Relaxed structures: ZrSnS2Se2

Biaxial strain was applied to a sheet of ZrSnS2Se2 in its plane. Positive strain is tensile. Only the atoms relaxed in the strained cells.

A sheet of ZrSnS2Se2, relaxed in PBE:
6
Lattice="3.7485 0 0 0 6.6535 0 0 0 16.22" pbc="T T F"
Se 1.874 5.584 6.494
S 0 2.279 6.693
Sn 0 0 8.11
Zr 1.874 3.327 8.11
S 0 4.374 9.527
Se 1.874 1.069 9.726

A sheet of ZrSnS2Se2, -1% biaxial strain in its plane, relaxed in PBE:
6
Lattice="3.711 0 0 0 6.587 0 0 0 16.22" pbc="T T F"
Se 1.856 5.526 6.477
S 0 2.255 6.674
Sn 0 0 8.11
Zr 1.856 3.294 8.11
S 0 4.332 9.546
Se 1.856 1.062 9.743

A sheet of ZrSnS2Se2, -1% biaxial strain in its plane, relaxed in r2SCAN:
6
Lattice="3.7023 0 0 0 6.5419 0 0 0 16.22" pbc="T T F"
Se 1.851 5.502 6.499
S 0 2.223 6.684
Sn 0 0 8.11
Zr 1.851 3.271 8.11
S 0 4.319 9.536
Se 1.851 1.039 9.721

A sheet of ZrSnS2Se2, -0.5% biaxial strain in its plane, relaxed in PBE:
6
Lattice="3.7298 0 0 0 6.6203 0 0 0 16.22" pbc="T T F"
Se 1.865 5.555 6.486
S 0 2.267 6.684
Sn 0 0 8.11
Zr 1.865 3.31 8.11
S 0 4.353 9.536
Se 1.865 1.065 9.734

A sheet of ZrSnS2Se2, -0.5% biaxial strain in its plane, relaxed in r2SCAN:
6
Lattice="3.721 0 0 0 6.575 0 0 0 16.22" pbc="T T F"
Se 1.86 5.531 6.506
S 0 2.235 6.694
Sn 0 0 8.11
Zr 1.86 3.287 8.11
S 0 4.34 9.526
Se 1.86 1.044 9.714

A sheet of ZrSnS2Se2, +0.5% biaxial strain in its plane, relaxed in PBE:
6
Lattice="3.7673 0 0 0 6.6869 0 0 0 16.22" pbc="T T F"
Se 1.884 5.613 6.502
S 0 2.291 6.703
Sn 0 0 8.11
Zr 1.884 3.343 8.11
S 0 4.396 9.517
Se 1.884 1.074 9.718

A sheet of ZrSnS2Se2, +0.5% biaxial strain in its plane, relaxed in r2SCAN:
6
Lattice="3.7584 0 0 0 6.641 0 0 0 16.22" pbc="T T F"
Se 1.879 5.587 6.521
S 0 2.257 6.713
Sn 0 0 8.11
Zr 1.879 3.321 8.11
S 0 4.384 9.507
Se 1.879 1.054 9.699

A sheet of ZrSnS2Se2, +1% biaxial strain in its plane, relaxed in PBE:
6
Lattice="3.786 0 0 0 6.7201 0 0 0 16.22" pbc="T T F"
Se 1.893 5.641 6.51
S 0 2.303 6.713
Sn 0 0 8.11
Zr 1.893 3.36 8.11
S 0 4.417 9.507
Se 1.893 1.079 9.71

A sheet of ZrSnS2Se2, +1% biaxial strain in its plane, relaxed in r2SCAN:
6
Lattice="3.7771 0 0 0 6.6741 0 0 0 16.22" pbc="T T F"
Se 1.889 5.614 6.528
S 0 2.268 6.723
Sn 0 0 8.11
Zr 1.889 3.337 8.11
S 0 4.406 9.497
Se 1.889 1.06 9.692
